Relaxed structures: Ta2O5

In Ta2O5, every Ta atom was replaced by V or Nb. Each began in the structure of Ta2O5, and the atoms and the lattice relaxed within its symmetry.

Ta2O5 (I4/mmm), unstable to distortion according to a learned potential, relaxed in PBEsol (Quantum ESPRESSO):
{"group": "I4/mmm", "cell": {"a": 5.229, "c": 9.548}, "sites": [["O", "2a", 0, 0, 0], ["O", "8f", 0.25, 0.25, 0.25], ["Ta", "4e", 0, 0, 0.1968]]}

V2O5 (I4/mmm), unstable to distortion according to a learned potential, relaxed in PBEsol (Quantum ESPRESSO):
{"group": "I4/mmm", "cell": {"a": 4.924, "c": 8.73}, "sites": [["O", "2a", 0, 0, 0], ["O", "8f", 0.25, 0.25, 0.25], ["V", "4e", 0, 0, 0.1995]]}

V2O5 (I4/mmm), held on the lattice of Ta2O5, relaxed in PBEsol (Quantum ESPRESSO):
{"group": "I4/mmm", "cell": {"a": 5.229, "c": 9.549}, "sites": [["O", "2a", 0, 0, 0], ["O", "8f", 0.25, 0.25, 0.25], ["V", "4e", 0, 0, 0.1965]]}
